Orthorhombic Fe4PdPt3 from first principles

This crystal was derived from FePt (I41/amd) by replacing 25% of the Pt by Pd in an ordered pattern.

We optimised the atoms and lattice with plane-wave r2SCAN, keeping the symmetry. For comparison we relaxed it with PBEsol and the machine-learned potential SevenNet-l3i5.

Computing times, on virtual CPUs of a shared AMD EPYC server
Method | k-points | One run
r2SCAN | 8×8×7 | 4 min on 1 CPU
PBEsol | 8×8×7 | 2.6 min on 1 CPU
SevenNet-l3i5 | n/a | under 1 s on 1 CPU
PBEsol+DMFT (w2dynamics) | 8×8×6 | not given
One run is the wall time to compute the 8-atom cell from scratch, at fixed geometry with those k-points, plus any analysis of its bands, orbitals and charges, which differs between methods. DMFT's k-points and times are for primitive cells, which can have fewer atoms, and one run covers its bands and all the iterations of its loop.

r2SCAN tends to overstate a metal's moments. Bulk Fe4PdPt3 was computed with parallel spins. At its relaxed geometry under PBEsol, the lower of two antiparallel starts ends about 60 meV per magnetic atom higher, and no other order was tried.

The crystal is orthorhombic (C222). Its primitive cell in fractional coordinates:
a, b, c = 4.743, 4.743, 5.323 Å; α, β, γ = 90°, 90°, 68.32°
Fe 0 0.5 0.2515
Fe 0.5 0 0.7485
Fe 0.5 0.5 0
Fe 0 0 0.5
Pd 0 0 0
Pt 0.5 0.5 0.5
Pt 0.5 0 0.2478
Pt 0 0.5 0.7522

At 0 K, r2SCAN finds no imaginary vibration at the zone centre, though SevenNet-l3i5 finds it unstable, with imaginary vibration at the zone centre (down to 44i cm⁻¹). Its r2SCAN energy of mixing from FePt and FePd in the I41/amd structure is −10 meV/atom.

Formation energy (eV/atom): r2SCAN gives −0.238, PBEsol gives −0.113, SevenNet-l3i5 gives −0.158
Spin moment per atom (μB): r2SCAN gives 1.78, PBEsol gives 1.62
Volume per atom (Å³): r2SCAN gives 13.91, PBEsol gives 13.39, SevenNet-l3i5 gives 13.76
Bulk modulus (GPa): PBEsol gives 224

It has no band gap in r2SCAN, and the states at the Fermi level are mainly Fe d. The force field EAM has no result, as it relaxes the crystal to another structure. Dynamical mean-field theory (PBEsol+DMFT in w2dynamics; U = 6.6 eV and J = 0.82 eV on Fe d; U = 5.1 eV and J = 0.7 eV on Pd d) describes the paramagnet at 600 K. Such results depend on U and J. The paramagnet is a bad metal, in which d electrons of Fe scatter too strongly to form quasiparticles, so it has no mass enhancement. It has unscreened d moments of up to 2.7 μB.